Crystal record: HfTiSn2S8 (P3m1)

The starting structure is that of SnS2 (P-3m1), with 1/4 of the Sn replaced by Hf and 1/4 of the Sn replaced by Ti in one ordered arrangement.

The geometry is from r2SCAN+D3(BJ) (VASP, 500 eV cutoff) under symmetry constraints. Single-point runs followed with the hybrid HSE06+D3(BJ) (VASP) and mBEEF (VASP). Values from rev-vdW-DF2 (VASP) follow a separate relaxation.

Computing times, on virtual CPUs of a shared Intel Xeon server
Method | k-points | One run
r2SCAN+D3(BJ) (VASP) | 11×11×2 | not given
r2SCAN+D3(BJ) (GPAW) | 11×11×2 | 7.7 min on 8 CPUs
rev-vdW-DF2 (VASP) | 11×11×2 | not given
mBEEF (VASP) | 11×11×2 | not given
HSE12 (VASP) | 6×6×1 | not given
HSE06+D3(BJ) (VASP) | 10×10×2 | not given
One run is the wall time to compute the 12-atom cell from scratch, at fixed geometry with those k-points, plus any analysis of its bands, orbitals and charges, which differs between methods. HSE06+D3(BJ) (VASP) takes its exact exchange from every second k-point along each axis.

The formation energy's elemental references include the S8 molecule. mBEEF is a meta-GGA that was fitted to molecules, solids and adsorption together. mBEEF typically makes a semiconductor's gap 0.5 eV too narrow.

The crystal is trigonal (P3m1). Its primitive cell in extended XYZ format, in Å:
12
Lattice="3.593 0 0 -1.7965 3.1116 0 0 0 23.4505" pbc="T T T"
S 0 2.074 1.301
S 1.796 1.037 4.259
S 0 2.074 7.228
S 1.796 1.037 10.273
S 0 2.074 13.242
S 1.796 1.037 16.256
S 0 2.074 19.147
S 1.796 1.037 22.096
Ti 0 0 23.423
Sn 0 0 5.743
Sn 0 0 11.758
Hf 0 0 17.702

Hf has 6 S at 2.53 Å; Ti has 6 S at 2.46 Å; Sn has 6 S at 2.55 Å.

Property | Method and value
Band gap (eV) | r2SCAN+D3(BJ) gives 0.77, HSE06+D3(BJ) gives 1.37, rev-vdW-DF2 gives 0.46, mBEEF gives 0.86
Formation energy (eV/atom) | r2SCAN+D3(BJ) gives −1.140, rev-vdW-DF2 gives −1.035
Volume per atom (Å³) | r2SCAN+D3(BJ) gives 21.85, rev-vdW-DF2 gives 21.79
Harmonic-mean hole mass (m_e) | r2SCAN+D3(BJ) gives 1.34

In r2SCAN+D3(BJ) the gap is indirect; the valence edge is mainly S p; the conduction edge is mainly Ti d.